Relaxed structures: Ba4Ga

One point defect at a time was put into Ba4Ga: Ba vacancy; H interstitial. The perfect cell has 25 atoms. Its lattice was held, and the atoms relaxed.

Ba4Ga (I4/m), relaxed in PBEsol (GPAW):
{"group": "I4/m", "cell": {"a": 10.612, "c": 4.152}, "sites": [["Ba", "8h", 0.0646, 0.7525, 0.5], ["Ga", "2a", 0, 0, 0]]}

A neutral Ba vacancy in Ba4Ga (I4/m), 25-atom cell, relaxed in r2SCAN (VASP):
24
Lattice="-10.9999 0 0 0 -10.9999 0 -5.4999 -5.4999 10.5409" pbc="T T T"
Ba -8.203 -5.027 0.027
Ga -10.912 -10.655 0.253
Ba -11.616 -2.562 1.879
Ga -5.461 -5.601 2.073
Ba -8.251 -11.509 2.157
Ba -2.636 -10.159 2.199
Ba -10.255 -8.167 2.32
Ba -4.755 -2.667 4.005
Ba -8.136 -4.659 4.126
Ba -2.751 -6.009 4.168
Ga -10.961 -11.101 4.252
Ba -6.116 -8.062 4.445
Ga -5.412 -5.155 6.071
Ba -11.565 -13.813 6.337
Ba -13.703 -10.527 6.298
Ba -8.296 -11.551 6.386
Ba -10.59 -8.357 6.352
Ba -4.799 -13.804 8.433
Ga -11.074 -11.08 8.433
Ba -14.485 -6.649 8.433
Ba -7.861 -5.44 8.433
Ba -11.565 -13.813 10.528
Ba -8.296 -11.551 10.479
Ba -10.59 -8.357 10.513

A neutral Ba vacancy in Ba4Ga (I4/m), 25-atom cell, relaxed in PBEsol (GPAW):
24
Lattice="-10.6124 0 0 0 -10.6124 0 -5.3062 -5.3062 10.3788" pbc="T T T"
Ba -7.971 -4.762 0.031
Ga -10.527 -10.312 0.226
Ba -11.285 -2.517 1.878
Ga -5.288 -5.386 2.027
Ba -7.93 -11.197 2.137
Ba -2.599 -9.767 2.155
Ba -9.841 -7.862 2.26
Ba -4.535 -2.556 3.967
Ba -2.623 -5.891 4.09
Ba -7.905 -4.461 4.072
Ga -10.594 -10.693 4.2
Ba -5.979 -7.823 4.349
Ga -5.221 -5.006 6.001
Ba -11.252 -13.366 6.244
Ba -13.278 -10.068 6.196
Ba -7.965 -11.259 6.295
Ba -10.101 -8.018 6.256
Ba -4.548 -13.281 8.303
Ga -10.7 -10.689 8.303
Ba -13.826 -6.378 8.303
Ba -7.666 -5.073 8.303
Ba -7.965 -11.259 10.311
Ba -11.252 -13.366 10.362
Ba -10.101 -8.018 10.35

A neutral H interstitial in Ba4Ga (I4/m), 25-atom cell, relaxed in r2SCAN (VASP):
26
Lattice="-10.9999 0 0 0 -10.9999 0 -5.4999 -5.4999 10.5409" pbc="T T T"
Ba -6.064 -8.085 0.026
Ba -8.147 -4.769 0.032
Ba -8.289 -11.514 2.128
Ba -2.647 -10.268 2.076
Ba -10.341 -8.223 2.109
Ga -5.47 -5.397 2.119
Ba -11.564 -2.585 2.082
Ga -11.016 -10.908 4.219
Ba -6.136 -8.063 4.228
Ba -2.801 -6.086 4.184
Ba -8.126 -4.738 4.235
Ba -4.727 -2.681 4.285
Ba -11.81 -13.564 6.325
H -3.324 -12.829 6.325
Ba -8.34 -11.534 6.325
Ba -13.732 -10.32 6.325
Ba -10.359 -8.21 6.325
Ga -5.421 -5.405 6.325
Ba -4.727 -13.681 8.364
Ga -11.016 -10.908 8.43
Ba -6.136 -8.063 8.422
Ba -8.126 -4.738 8.414
Ba -13.801 -6.086 8.465
Ga -16.47 -16.397 10.53
Ba -8.289 -11.514 10.521
Ba -10.341 -8.223 10.54

A neutral H interstitial in Ba4Ga (I4/m), 25-atom cell, relaxed in PBEsol (GPAW):
26
Lattice="-10.6124 0 0 0 -10.6124 0 -5.3062 -5.3062 10.3788" pbc="T T T"
Ga -10.587 -10.523 0.003
Ba -5.946 -7.849 0.011
Ba -7.906 -4.521 0.021
Ba -7.959 -11.195 2.091
Ba -2.6 -9.828 2.054
Ba -9.9 -7.891 2.089
Ga -5.28 -5.217 2.073
Ba -11.252 -2.543 2.065
Ba -2.657 -5.918 4.127
Ga -10.612 -10.521 4.158
Ba -5.98 -7.826 4.154
Ba -7.89 -4.512 4.162
Ba -4.525 -2.549 4.187
Ba -11.407 -13.142 6.227
H -3.226 -12.344 6.227
Ba -7.978 -11.191 6.227
Ba -13.276 -9.871 6.227
Ba -9.895 -7.878 6.227
Ga -5.25 -5.222 6.227
Ba -4.525 -13.162 8.267
Ga -10.613 -10.521 8.296
Ba -5.98 -7.826 8.301
Ba -13.269 -5.918 8.327
Ba -7.89 -4.512 8.293
Ba -7.959 -11.195 10.364
Ba -9.9 -7.891 10.365
